Relaxed structures: Ba2ZrPbO6

In Ba2ZrPbO6, every Pb atom was replaced by Ti, Sn or Hf. Each began in the structure of Ba2ZrPbO6, and the atoms and the lattice relaxed within its symmetry.

Ba2ZrPbO6 (I4/m), relaxed in MS2 (VASP):
{"group": "I4/m", "cell": {"a": 5.974, "c": 8.528}, "sites": [["Ba", "4d", 0, 0.5, 0.25], ["O", "4e", 0, 0, 0.2446], ["O", "8h", 0.2104, 0.2791, 0], ["Pb", "2b", 0, 0, 0.5], ["Zr", "2a", 0, 0, 0]]}

Ba2ZrHfO6 (Fm-3m), relaxed in MS2 (VASP):
{"group": "Fm-3m", "cell": {"a": 8.354}, "sites": [["Ba", "8c", 0.25, 0.25, 0.25], ["Hf", "4b", 0, 0, 0.5], ["O", "24e", 0, 0, 0.2515], ["Zr", "4a", 0, 0, 0]]}

Ba2ZrTiO6 (I4/mmm), held on the lattice of Ba2ZrPbO6, relaxed in r2SCAN (VASP):
{"group": "I4/mmm", "cell": {"a": 5.984, "c": 8.522}, "sites": [["Ba", "4d", 0, 0.5, 0.25], ["O", "4e", 0, 0, 0.2561], ["O", "8h", 0.2429, 0.2429, 0.5], ["Ti", "2b", 0, 0, 0.5], ["Zr", "2a", 0, 0, 0]]}

Ba2ZrTiO6 (I4/mmm), held on the lattice of Ba2ZrPbO6, relaxed in PBEsol (VASP):
{"group": "I4/mmm", "cell": {"a": 5.943, "c": 8.5}, "sites": [["Ba", "4d", 0, 0.5, 0.25], ["O", "4e", 0, 0, 0.2559], ["O", "8h", 0.2428, 0.2428, 0.5], ["Ti", "2b", 0, 0, 0.5], ["Zr", "2a", 0, 0, 0]]}
